Crystal record: Mo3SiO4 (Imm2)

Mo3SiO4 was modelled from Ti3SnO4 (Imm2; itself made from TiO by substitution) by replacing Sn by Si, then replacing Ti by Mo.

Method
Structure relaxed by PBEsol in the program VASP.

Computing times, on virtual CPUs of a shared server
Method | k-points | One run
PBEsol (VASP) | 13×13×13 | 2.3 min on 4 CPUs
One run is the wall time to compute the 8-atom cell from scratch, at fixed geometry with those k-points, plus any analysis of its bands, orbitals and charges, which differs between methods.

A machine-learned potential finds that this structure, once disturbed, distorts and gains at least 272 meV per atom. The density of states is a broadened average over interpolated bands, and can be 20% or more from the value at the Fermi level itself.

Structure
data_Mo3SiO4
_symmetry_space_group_name_H-M 'Imm2'
_symmetry_Int_Tables_number 44
_cell_length_a 2.691
_cell_length_b 13.54
_cell_length_c 4.775
_cell_angle_alpha 90
_cell_angle_beta 90
_cell_angle_gamma 90
loop_
_atom_site_label
_atom_site_fract_x
_atom_site_fract_y
_atom_site_fract_z
O1 0 0.1334 0.9664
O2 0 0.343 0.9501
Mo1 0 0.5 0.4592
Mo2 0 0.255 0.2895
Si1 0 0 0.4621

Properties
Method | Formation energy (eV/atom) | Volume per atom (Å³) | Density of states at E_F (states/eV per atom)
PBEsol | −1.071 | 10.87 | 0.56

It has no band gap in PBEsol, and the states at the Fermi level are mainly Mo d. Local-orbital PBE in the program SIESTA has no result, as its relaxation didn't settle in 14 steps. The machine-learned potential PET-OMat-S has no result, as it relaxes the crystal to another structure.